Computed properties of Ni2Pd3AuZn6 (I4mm)

Ni2Pd3AuZn6 was built from NiAu2Zn3 (P4/mmm) by replacing 75% of the Au by Pd in an ordered pattern.

How was it computed?
The geometry is from r2SCAN (500 eV cutoff) under symmetry constraints. Values from the machine-learned potential SevenNet-0 follow a separate relaxation.

Computing times, on virtual CPUs of a shared AMD EPYC server
Method | k-points | One run
r2SCAN | 7×7×7 | 2.1 min on 1 CPU
SevenNet-0 | n/a | under 1 s on 1 CPU
One run is the wall time to compute the 12-atom cell from scratch, at fixed geometry with those k-points, plus any analysis of its bands, orbitals and charges, which differs between methods.

The properties listed below are for a state with no moment on Ni. The density of states is a broadened average over interpolated bands, and can be 20% or more from the value at the Fermi level itself.

Where are the atoms?
data_Ni2Pd3AuZn6
_symmetry_space_group_name_H-M 'I4mm'
_symmetry_Int_Tables_number 107
_cell_length_a 3.981
_cell_length_b 3.981
_cell_length_c 20.332
_cell_angle_alpha 90
_cell_angle_beta 90
_cell_angle_gamma 90
loop_
_atom_site_label
_atom_site_fract_x
_atom_site_fract_y
_atom_site_fract_z
Ni1 0 0 0.0025
Ni2 0 0 0.5015
Zn1 0 0.5 0.246
Zn2 0 0.5 0.0754
Zn3 0 0.5 0.4286
Pd1 0 0 0.1616
Pd2 0 0 0.66
Pd3 0 0 0.3369
Au1 0 0 0.8375

What is known of its stability?
At 0 K, PBEsol in a DFT program finds no imaginary vibration at the zone centre, though SevenNet-0 finds a vibration that is very soft or unstable.

What does the calculation predict?
Property | r2SCAN | SevenNet-0
Formation energy (eV/atom) | −0.408 | −0.412
Volume per atom (Å³) | 13.43 | 14.01
Bulk modulus (GPa) | 158 | 131
Density of states within 0.4 eV of E_F (states/eV per atom) | 0.27 | n/a
Shear modulus (GPa) | 49 | 19
Debye temperature from elasticity (K) | 303 | 194

It has no band gap in r2SCAN. With 10×10×10 k-points in place of 7×7×7, r2SCAN gives a density of states within 0.4 eV of E_F of 0.30 states/eV per atom.